Relaxed structures: Hf2PtSe4Te2

One point defect at a time was put into a sheet of Hf2PtSe4Te2: Te-on-Se antisite (site 2 of 4); Pt-on-Se antisite (site 3 of 4); Te vacancy (next to 3 Hf). The perfect cell has 27 atoms. Its lattice was held, and the atoms relaxed.

A sheet of Hf2PtSe4Te2, relaxed in HSE06:
27
Lattice="8.3185 7.5288 0 -10.5764 3.7442 0 0 0 16.5536" pbc="T T F"
Te -4.859 2.935 6.524
Te -5.611 6.693 6.524
Te 4.212 6.706 6.524
Te -8.628 4.135 6.612
Te 1.196 4.148 6.612
Te 0.443 7.906 6.612
Se -1.352 1.683 6.783
Se -2.105 5.441 6.783
Se -2.857 9.199 6.783
Pt -0.887 3.731 8.219
Pt -1.64 7.488 8.219
Pt 8.184 7.502 8.219
Hf -3.313 1.291 8.436
Hf -6.954 2.516 8.36
Hf -4.065 5.048 8.436
Hf -7.706 6.273 8.36
Hf 2.118 6.287 8.36
Hf -4.818 8.806 8.436
Se 0.466 2.048 9.537
Se -0.286 5.805 9.537
Se -1.039 9.563 9.537
Se -6.394 4.582 9.886
Se 3.43 4.595 9.886
Se 2.677 8.353 9.886
Se -2.82 3.344 9.976
Se -3.573 7.101 9.976
Se 6.251 7.115 9.976

A sheet of Hf2PtSe4Te2, relaxed in PBEsol:
27
Lattice="8.0926 7.4215 0 -10.3266 3.7323 0 0 0 16.5536" pbc="T T F"
Te -4.724 2.921 6.496
Te -5.469 6.639 6.496
Te 4.113 6.625 6.496
Te -8.414 4.115 6.632
Te 1.168 4.101 6.632
Te 0.423 7.819 6.632
Se -1.36 1.661 6.711
Se -2.104 5.379 6.711
Se -2.849 9.097 6.711
Pt -0.955 3.676 8.207
Pt -1.7 7.394 8.207
Pt 7.882 7.379 8.207
Hf -6.719 2.521 8.365
Hf -7.464 6.239 8.365
Hf 2.118 6.225 8.365
Hf -3.187 1.295 8.455
Hf -3.931 5.013 8.455
Hf -4.676 8.731 8.455
Se 0.442 2.022 9.508
Se -0.303 5.74 9.508
Se -1.047 9.458 9.508
Se -6.248 4.549 9.923
Se 3.334 4.535 9.923
Se 2.589 8.253 9.923
Se -2.794 3.307 10.036
Se -3.539 7.025 10.036
Se 6.043 7.011 10.036

A neutral Te-on-Se antisite (site 2 of 4) in a sheet of Hf2PtSe4Te2, 27-atom cell, relaxed in HSE06:
27
Lattice="8.3185 7.5288 0 -10.5764 3.7442 0 0 0 16.5536" pbc="T T F"
Te -4.852 2.938 6.501
Te -5.586 6.698 6.535
Te 4.219 6.707 6.501
Te -8.639 4.136 6.587
Te 1.187 4.142 6.587
Te 0.434 7.904 6.57
Se -1.349 1.684 6.772
Se -2.103 5.459 6.81
Se -2.849 9.183 6.81
Pt -0.883 3.727 8.213
Pt 8.187 7.507 8.213
Hf -6.971 2.501 8.321
Hf -7.706 6.273 8.34
Hf 2.096 6.293 8.321
Pt -1.616 7.493 8.259
Hf -3.32 1.289 8.414
Hf -4.076 5.002 8.428
Hf -4.845 8.845 8.428
Se 0.473 2.049 9.528
Se -0.261 5.782 9.552
Se -1.025 9.594 9.552
Se -6.419 4.564 9.861
Se 3.4 4.602 9.861
Se 2.667 8.351 9.853
Se -2.813 3.318 9.972
Se 6.248 7.14 9.972
Te -3.526 7.111 10.238

A neutral Te-on-Se antisite (site 2 of 4) in a sheet of Hf2PtSe4Te2, 27-atom cell, relaxed in PBEsol:
27
Lattice="8.0926 7.4215 0 -10.3266 3.7323 0 0 0 16.5536" pbc="T T F"
Te -4.722 2.92 6.476
Te -5.445 6.643 6.502
Te 4.115 6.626 6.476
Te -8.412 4.117 6.605
Te 1.17 4.1 6.605
Te 0.398 7.814 6.619
Se -1.348 1.664 6.693
Se -2.11 5.391 6.728
Se -2.85 9.084 6.728
Pt -0.947 3.674 8.191
Pt 7.889 7.384 8.191
Hf -6.728 2.511 8.341
Hf -7.461 6.24 8.348
Hf 2.106 6.231 8.341
Pt -1.701 7.393 8.252
Hf -3.186 1.295 8.431
Hf -3.941 4.968 8.445
Hf -4.703 8.769 8.445
Se 0.449 2.024 9.494
Se -0.283 5.72 9.514
Se -1.037 9.484 9.514
Se -6.281 4.533 9.909
Se 3.297 4.537 9.909
Se 2.606 8.256 9.894
Se -2.778 3.287 10.029
Se 6.05 7.036 10.029
Te -3.515 7.03 10.295

A neutral Te-on-Se antisite (site 2 of 4) in a sheet of Hf2PtSe4Te2, 27-atom cell, relaxed in r2SCAN:
27
Lattice="8.3453 7.5517 0 -10.61 3.7551 0 0 0 16.5536" pbc="T T F"
Te -4.864 2.947 6.505
Te -5.597 6.719 6.539
Te 4.236 6.728 6.505
Te -8.654 4.151 6.568
Te 1.202 4.157 6.568
Te 0.444 7.929 6.556
Se -1.366 1.686 6.781
Se -2.123 5.475 6.821
Se -2.87 9.206 6.821
Pt -0.87 3.741 8.213
Pt 8.228 7.533 8.213
Hf -7.008 2.506 8.315
Hf -7.737 6.291 8.331
Hf 2.088 6.309 8.315
Pt -1.609 7.518 8.269
Hf -3.35 1.289 8.424
Hf -4.102 5.009 8.438
Hf -4.876 8.873 8.438
Se 0.496 2.059 9.542
Se -0.241 5.802 9.574
Se -1.007 9.629 9.574
Se -6.445 4.577 9.842
Se 3.405 4.614 9.842
Se 2.671 8.375 9.834
Se -2.823 3.326 9.966
Se 6.266 7.164 9.966
Te -3.542 7.131 10.239

A neutral Pt-on-Se antisite (site 3 of 4) in a sheet of Hf2PtSe4Te2, 27-atom cell, relaxed in HSE06:
27
Lattice="8.3185 7.5288 0 -10.5764 3.7442 0 0 0 16.5536" pbc="T T F"
Te -4.848 2.939 6.54
Te 4.224 6.707 6.54
Te -8.629 4.138 6.603
Te 1.196 4.144 6.603
Te -5.648 6.686 6.57
Te 0.438 7.905 6.611
Se -1.335 1.687 6.765
Se -2.145 5.464 6.76
Se -2.886 9.162 6.76
Pt -0.904 3.75 8.165
Pt -1.65 7.486 8.206
Pt 8.176 7.477 8.165
Hf -3.279 1.297 8.435
Hf -6.959 2.515 8.368
Hf -7.781 6.258 8.417
Hf 2.112 6.285 8.368
Hf -4.069 5.04 8.455
Hf -4.825 8.813 8.455
Pt 0.524 2.059 9.527
Se -0.286 5.793 9.524
Se -1.044 9.574 9.524
Se -6.41 4.572 9.915
Se 3.411 4.599 9.915
Se 2.704 8.358 9.876
Se -2.757 3.34 9.976
Se -3.57 7.102 9.982
Se 6.308 7.142 9.976

A neutral Pt-on-Se antisite (site 3 of 4) in a sheet of Hf2PtSe4Te2, 27-atom cell, relaxed in PBEsol:
27
Lattice="8.0926 7.4215 0 -10.3266 3.7323 0 0 0 16.5536" pbc="T T F"
Te -4.755 2.901 6.529
Te 4.077 6.631 6.529
Te -8.387 4.124 6.647
Te 1.196 4.103 6.647
Se -2.154 5.413 6.616
Te -5.595 6.614 6.585
Te 0.442 7.823 6.64
Se -2.882 9.046 6.616
Se -1.307 1.672 6.667
Pt -0.99 3.729 8.124
Pt 7.87 7.316 8.124
Pt -1.712 7.391 8.155
Hf -3.103 1.312 8.43
Hf -3.911 5.009 8.416
Hf -4.659 8.742 8.416
Hf -6.724 2.522 8.46
Hf 2.115 6.222 8.46
Hf -7.627 6.207 8.551
Pt 0.427 2.019 9.48
Se -0.335 5.729 9.49
Se -1.081 9.455 9.49
Se -2.71 3.312 10.015
Se -6.199 4.539 9.979
Se 3.376 4.563 9.979
Se -3.53 7.027 9.993
Se 6.122 7.039 10.015
Se 2.668 8.269 9.95

A neutral Pt-on-Se antisite (site 3 of 4) in a sheet of Hf2PtSe4Te2, 27-atom cell, relaxed in r2SCAN:
27
Lattice="8.3453 7.5517 0 -10.61 3.7551 0 0 0 16.5536" pbc="T T F"
Te -4.864 2.948 6.544
Te 4.237 6.727 6.544
Te -8.641 4.152 6.592
Te 1.215 4.161 6.592
Te -5.662 6.706 6.577
Te 0.453 7.931 6.602
Se -1.356 1.688 6.768
Se -2.17 5.48 6.762
Se -2.912 9.183 6.762
Pt -0.896 3.766 8.162
Pt -1.646 7.511 8.204
Pt 8.214 7.5 8.162
Hf -3.307 1.298 8.444
Hf -6.99 2.523 8.371
Hf -7.819 6.274 8.43
Hf 2.111 6.3 8.371
Hf -4.092 5.053 8.465
Hf -4.85 8.837 8.465
Pt 0.538 2.068 9.513
Se -0.271 5.814 9.54
Se -1.03 9.606 9.54
Se -6.425 4.584 9.904
Se 3.427 4.616 9.904
Se 2.711 8.383 9.864
Se -2.768 3.348 9.97
Se -3.584 7.122 9.979
Se 6.325 7.165 9.97

A neutral Te vacancy (next to 3 Hf) in a sheet of Hf2PtSe4Te2, 27-atom cell, relaxed in HSE06:
26
Lattice="8.3185 7.5288 0 -10.5764 3.7442 0 0 0 16.5536" pbc="T T F"
Te -4.798 3.038 6.516
Te 4.308 6.635 6.516
Te 0.542 7.925 6.507
Te -8.736 4.069 6.575
Te 1.071 4.167 6.575
Se -2.31 5.814 6.677
Se -2.903 8.775 6.677
Se -1.283 1.697 6.811
Hf -3.257 1.302 8.338
Pt -0.916 3.71 8.304
Hf 2.03 6.28 8.338
Pt -1.47 7.522 8.251
Pt 8.15 7.51 8.304
Hf 1.281 10.017 8.338
Hf 2.242 2.403 8.497
Hf -3.89 4.883 8.513
Hf -4.72 9.027 8.513
Se 3.553 4.478 9.585
Se -6.325 4.738 9.585
Se -0.239 5.77 9.615
Se -1.009 9.614 9.615
Se -3.491 7.118 9.843
Se 2.69 8.356 9.807
Se -2.735 3.252 10.045
Se 6.294 7.232 10.045
Se 0.48 2.05 10.114

A neutral Te vacancy (next to 3 Hf) in a sheet of Hf2PtSe4Te2, 27-atom cell, relaxed in PBEsol:
26
Lattice="8.0926 7.4215 0 -10.3266 3.7323 0 0 0 16.5536" pbc="T T F"
Te -4.667 3.01 6.494
Te 4.2 6.564 6.494
Te -8.502 4.032 6.569
Te 1.055 4.144 6.569
Se -2.278 5.666 6.625
Te 0.487 7.832 6.551
Se -2.899 8.766 6.625
Se -1.278 1.677 6.727
Pt -1.561 7.422 8.235
Hf -6.752 2.508 8.347
Pt -0.953 3.651 8.274
Hf 2.083 6.224 8.347
Pt 7.874 7.403 8.274
Hf -3.137 1.305 8.366
Hf 2.188 2.372 8.476
Hf -3.768 4.885 8.534
Hf -4.574 8.912 8.534
Se 3.449 4.405 9.631
Se -6.192 4.714 9.631
Se -0.26 5.715 9.56
Se -1.017 9.498 9.56
Se 2.612 8.257 9.871
Se -3.488 7.036 9.957
Se 0.412 2.016 10.077
Se -2.699 3.221 10.089
Se 6.098 7.128 10.089

A neutral Te vacancy (next to 3 Hf) in a sheet of Hf2PtSe4Te2, 27-atom cell, relaxed in r2SCAN:
26
Lattice="8.3453 7.5517 0 -10.61 3.7551 0 0 0 16.5536" pbc="T T F"
Te -4.82 3.051 6.518
Te 4.317 6.649 6.518
Te 0.529 7.946 6.499
Te -8.719 4.103 6.555
Te 1.124 4.176 6.555
Se -2.278 5.707 6.73
Se -2.924 8.932 6.73
Se -1.294 1.701 6.819
Pt -1.495 7.541 8.234
Hf -3.313 1.297 8.32
Pt -0.885 3.738 8.284
Hf 2.023 6.294 8.335
Pt 8.213 7.53 8.284
Hf 1.271 10.046 8.335
Hf 2.265 2.414 8.495
Hf -3.923 4.892 8.54
Hf -4.756 9.05 8.54
Se 3.538 4.495 9.592
Se -6.369 4.738 9.592
Se -0.229 5.815 9.627
Se -0.992 9.621 9.627
Se -3.529 7.133 9.848
Se 2.702 8.381 9.786
Se -2.738 3.252 10.025
Se 6.316 7.265 10.025
Se 0.482 2.057 10.093
